Relaxed structures: CdHgSe2

In CdHgSe2, every Cd atom was replaced by Mg, Zn or Pb. Each began in the structure of CdHgSe2, and the atoms and the lattice relaxed within its symmetry.

CdHgSe2 (P3m1), relaxed in SOGGA11 (VASP):
{"group": "P3m1", "cell": {"a": 4.492, "c": 14.743}, "sites": [["Cd", "1a", 0, 0, 0.2489], ["Cd", "1c", "2/3", "1/3", 0.0008], ["Hg", "1a", 0, 0, 0.7515], ["Hg", "1c", "2/3", "1/3", 0.4997], ["Se", "1a", 0, 0, 0.4361], ["Se", "1a", 0, 0, 0.9395], ["Se", "1c", "2/3", "1/3", 0.1875], ["Se", "1c", "2/3", "1/3", 0.6877]]}

CdHgSe2 (P3m1), relaxed in optB88-vdW (SIESTA):
{"group": "P3m1", "cell": {"a": 4.393, "c": 14.057}, "sites": [["Cd", "1a", 0, 0, 0.2486], ["Cd", "1c", "2/3", "1/3", 0.0007], ["Hg", "1a", 0, 0, 0.7484], ["Hg", "1c", "2/3", "1/3", 0.4961], ["Se", "1a", 0, 0, 0.4388], ["Se", "1a", 0, 0, 0.9403], ["Se", "1c", "2/3", "1/3", 0.1907], ["Se", "1c", "2/3", "1/3", 0.6883]]}

MgHgSe2 (P3m1), relaxed in SOGGA11 (VASP):
{"group": "P3m1", "cell": {"a": 4.425, "c": 14.18}, "sites": [["Hg", "1a", 0, 0, 0.7571], ["Hg", "1c", "2/3", "1/3", 0.4922], ["Mg", "1a", 0, 0, 0.2381], ["Mg", "1c", "2/3", "1/3", 0.0069], ["Se", "1a", 0, 0, 0.4255], ["Se", "1a", 0, 0, 0.9534], ["Se", "1c", "2/3", "1/3", 0.1899], ["Se", "1c", "2/3", "1/3", 0.6887]]}

ZnHgSe2 (P3m1), relaxed in SOGGA11 (VASP):
{"group": "P3m1", "cell": {"a": 4.306, "c": 14.036}, "sites": [["Hg", "1a", 0, 0, 0.7625], ["Hg", "1c", "2/3", "1/3", 0.4908], ["Se", "1a", 0, 0, 0.4166], ["Se", "1a", 0, 0, 0.9587], ["Se", "1c", "2/3", "1/3", 0.1889], ["Se", "1c", "2/3", "1/3", 0.6863], ["Zn", "1a", 0, 0, 0.2366], ["Zn", "1c", "2/3", "1/3", 0.0112]]}

PbHgSe2 (P3m1), unstable to distortion according to a learned potential, relaxed in r2SCAN (our DFT code):
{"group": "P3m1", "cell": {"a": 4.386, "c": 16.338}, "sites": [["Hg", "1a", 0, 0, 0.7339], ["Hg", "1c", "2/3", "1/3", 0.5174], ["Pb", "1a", 0, 0, 0.2697], ["Pb", "1c", "2/3", "1/3", 0.9888], ["Se", "1a", 0, 0, 0.4672], ["Se", "1a", 0, 0, 0.9046], ["Se", "1c", "2/3", "1/3", 0.1831], ["Se", "1c", "2/3", "1/3", 0.687]]}

PbHgSe2 (P3m1), unstable to distortion according to a learned potential, relaxed in PBEsol (our DFT code):
{"group": "P3m1", "cell": {"a": 4.361, "c": 16.041}, "sites": [["Hg", "1a", 0, 0, 0.7353], ["Hg", "1c", "2/3", "1/3", 0.5167], ["Pb", "1a", 0, 0, 0.27], ["Pb", "1c", "2/3", "1/3", 0.9906], ["Se", "1a", 0, 0, 0.4654], ["Se", "1a", 0, 0, 0.9055], ["Se", "1c", "2/3", "1/3", 0.182], ["Se", "1c", "2/3", "1/3", 0.6863]]}

PbHgSe2 (P3m1), unstable to distortion according to a learned potential, relaxed in SOGGA11 (VASP):
{"group": "P3m1", "cell": {"a": 4.578, "c": 16.616}, "sites": [["Hg", "1a", 0, 0, 0.736], ["Hg", "1c", "2/3", "1/3", 0.5138], ["Pb", "1a", 0, 0, 0.2647], ["Pb", "1c", "2/3", "1/3", 0.989], ["Se", "1a", 0, 0, 0.4639], ["Se", "1a", 0, 0, 0.9114], ["Se", "1c", "2/3", "1/3", 0.1846], ["Se", "1c", "2/3", "1/3", 0.6884]]}

PbHgSe2 (P3m1), unstable to distortion according to a learned potential, relaxed in optB88-vdW (SIESTA):
{"group": "P3m1", "cell": {"a": 4.442, "c": 16.017}, "sites": [["Hg", "1a", 0, 0, 0.7317], ["Hg", "1c", "2/3", "1/3", 0.5137], ["Pb", "1a", 0, 0, 0.2735], ["Pb", "1c", "2/3", "1/3", 0.9911], ["Se", "1a", 0, 0, 0.4685], ["Se", "1a", 0, 0, 0.904], ["Se", "1c", "2/3", "1/3", 0.1838], ["Se", "1c", "2/3", "1/3", 0.6854]]}

ZnHgSe2 (P3m1), held on the lattice of CdHgSe2, relaxed in r2SCAN (our DFT code):
{"group": "P3m1", "cell": {"a": 4.357, "c": 14.22}, "sites": [["Hg", "1a", 0, 0, 0.7608], ["Hg", "1c", "2/3", "1/3", 0.493], ["Se", "1a", 0, 0, 0.4192], ["Se", "1a", 0, 0, 0.9545], ["Se", "1c", "2/3", "1/3", 0.1872], ["Se", "1c", "2/3", "1/3", 0.686], ["Zn", "1a", 0, 0, 0.2416], ["Zn", "1c", "2/3", "1/3", 0.0094]]}

ZnHgSe2 (P3m1), held on the lattice of CdHgSe2, relaxed in PBEsol (our DFT code):
{"group": "P3m1", "cell": {"a": 4.321, "c": 14.105}, "sites": [["Hg", "1a", 0, 0, 0.7603], ["Hg", "1c", "2/3", "1/3", 0.4932], ["Se", "1a", 0, 0, 0.4202], ["Se", "1a", 0, 0, 0.9539], ["Se", "1c", "2/3", "1/3", 0.1874], ["Se", "1c", "2/3", "1/3", 0.6862], ["Zn", "1a", 0, 0, 0.2417], ["Zn", "1c", "2/3", "1/3", 0.0088]]}

ZnHgSe2 (P3m1), held on the lattice of CdHgSe2, relaxed in SOGGA11 (VASP):
{"group": "P3m1", "cell": {"a": 4.492, "c": 14.742}, "sites": [["Hg", "1a", 0, 0, 0.7589], ["Hg", "1c", "2/3", "1/3", 0.4915], ["Se", "1a", 0, 0, 0.4199], ["Se", "1a", 0, 0, 0.9547], ["Se", "1c", "2/3", "1/3", 0.1877], ["Se", "1c", "2/3", "1/3", 0.6864], ["Zn", "1a", 0, 0, 0.2426], ["Zn", "1c", "2/3", "1/3", 0.0101]]}
